Relaxed structures: AgSnCl3

Films of AgSnCl3 with (10-10) faces were cut to different thicknesses. Each has the bulk's composition, and bare surfaces. The in-plane lattice was held at the bulk's, and all atoms relaxed.

AgSnCl3 (R-3), relaxed in PBEsol (GPAW):
{"group": "R-3", "cell": {"a": 7.115, "c": 17.95}, "sites": [["Ag", "6c", 0, 0, 0.143], ["Cl", "18f", 0.026, 0.3039, 0.7501], ["Sn", "6c", 0, 0, 0.3482]]}

AgSnCl3 (R-3), relaxed in r2SCAN (VASP):
{"group": "R-3", "cell": {"a": 7.341, "c": 17.578}, "sites": [["Ag", "6c", 0, 0, 0.1361], ["Cl", "18f", 0.0361, 0.7401, 0.7462], ["Sn", "6c", 0, 0, 0.3511]]}

The (10-10) surface of AgSnCl3 (R-3), 4.1 Å film, relaxed in HSE06 (VASP):
20
Lattice="7.3483 0 0 0 18.3337 0 0 0 15.737" pbc="T T F"
Cl 2.145 9.903 6.158
Cl 4.609 18.234 6.357
Sn 3.276 12.132 6.735
Cl 1.605 16.531 7.024
Sn 7.277 1.078 7.274
Cl 6.232 7.531 7.425
Cl 2.397 5.793 7.463
Cl 6.188 3.502 7.697
Ag 3.649 8.257 7.777
Ag 3.732 3.419 7.873
Ag 7.29 14.914 7.864
Ag 0.025 10.077 7.96
Cl 4.835 14.832 8.04
Cl 4.79 10.802 8.312
Cl 1.277 12.541 8.274
Sn 3.745 17.256 8.463
Cl 2.069 1.802 8.713
Sn 0.398 6.202 9.002
Cl 6.413 0.099 9.38
Cl 1.529 8.431 9.579

The (10-10) surface of AgSnCl3 (R-3), 4.1 Å film, relaxed in PBEsol (GPAW):
20
Lattice="7.1156 0 0 0 17.95 0 0 0 15.737" pbc="T T F"
Cl 2.099 9.737 6.29
Cl 4.531 17.845 6.329
Sn 3.358 12 6.808
Cl 1.366 16.352 7.032
Sn 7.048 0.971 7.248
Cl 2.181 5.54 7.365
Cl 5.834 7.314 7.356
Cl 5.983 3.504 7.756
Ag 3.49 8.088 7.848
Ag 0.007 14.466 7.843
Ag 3.551 3.484 7.894
Ag 0.068 9.862 7.889
Cl 4.69 14.446 7.981
Cl 4.839 10.636 8.381
Cl 1.377 12.41 8.372
Sn 3.626 16.979 8.489
Cl 2.192 1.598 8.705
Sn 0.2 5.95 8.929
Cl 6.142 0.105 9.408
Cl 1.459 8.213 9.447

The (10-10) surface of AgSnCl3 (R-3), 4.1 Å film, relaxed in r2SCAN (VASP):
20
Lattice="7.341 0 0 0 17.5674 0 0 0 15.737" pbc="T T F"
Cl 2.074 9.442 6.118
Cl 4.496 0.199 6.469
Sn 3.17 11.698 6.653
Cl 1.741 15.758 6.924
Sn 7.305 0.993 7.206
Cl 2.417 5.518 7.427
Cl 6.242 7.154 7.545
Cl 6.187 3.342 7.72
Ag 3.755 3.134 7.849
Ag 3.661 7.922 7.813
Ag 0.01 9.645 7.924
Ag 7.256 14.433 7.888
Cl 4.825 14.226 8.017
Cl 4.77 10.413 8.192
Cl 1.254 12.049 8.31
Sn 3.706 16.574 8.531
Cl 1.93 1.81 8.813
Sn 0.5 5.869 9.084
Cl 6.515 17.368 9.268
Cl 1.596 8.126 9.619
